Cd2GeSiBi4 (I-4)

This crystal was derived from Cd2GeSiAs4 (I-4) by replacing As by Bi.

Structure relaxed by r2SCAN in our DFT code. Relaxed separately: PBEsol (our DFT code) and the machine-learned potential PET-MAD-S 1.6.

Computing times, on virtual CPUs of a shared AMD EPYC server
Method | k-points | One run
r2SCAN (our DFT code) | 8×8×8 | 3.7 min on 1 CPU
PBEsol (our DFT code) | 8×8×8 | 2.3 min on 1 CPU
r2SCAN+D3(BJ) (VASP) | 8×8×8 | not given
HSE03+SOC (our DFT code) | 5×5×5 | 2.5 min on 16 CPUs
HSE06 (our DFT code) | 8×8×8 | 1.7 min on 16 CPUs
PET-MAD-S 1.6 | n/a | under 1 s on 1 CPU
One run is the wall time to compute the 8-atom cell from scratch, at fixed geometry with those k-points, plus any analysis of its bands, orbitals and charges, which differs between methods.

For the thermal conductivity, force constants were fitted to randomly displaced supercells, with k-meshes of their own, for the phonons' Boltzmann equation with three-phonon, four-phonon and isotope scattering. The crystal is perfect, ordered and at its 0 K volume, and conduction and scattering by electrons are left out. With r2SCAN or PBEsol, half of about 90 measured crystals came within a fifth and nine in ten within a factor of 2, not counting the softest and most anharmonic, for which no value is given. Heat that tunnels between modes is added, by Wigner's formula. Where a gap was too narrow for Born charges, long-range dipole forces are left out, which in tests changed a value by up to about 10%. A random alloy can conduct several times less than an ordered one, and tens of times less if its masses differ widely. A learned potential lacks long-range dipole forces, and is typically 10 to 25% from DFT.

Tetragonal, I-4 (No. 82), with a = 6.599 Å, c = 12.583 Å
Si 2c (0, 1/2, 1/4)
Ge 2b (0, 0, 1/2)
Bi 8g (0.228, 0.255, 0.3730)
Cd 2a (0, 0, 0), 2d (1/2, 0, 1/4)

Property | r2SCAN | PBEsol | PET-MAD-S 1.6
Formation energy (eV/atom) | 0.166 | 0.218 | 0.144
Volume per atom (Å³) | 34.24 | 33.61 | 34.33
Mean lattice thermal conductivity at 300 K (W/(m K)) | 1.56 | 0.76 | 3.46
Bulk modulus (GPa) | n/a | 41 | 41

It has no band gap in r2SCAN, and the states at the Fermi level are mainly Bi p.

At 0 K, r2SCAN finds no imaginary vibration at the zone centre. In r2SCAN it is unstable against its elements.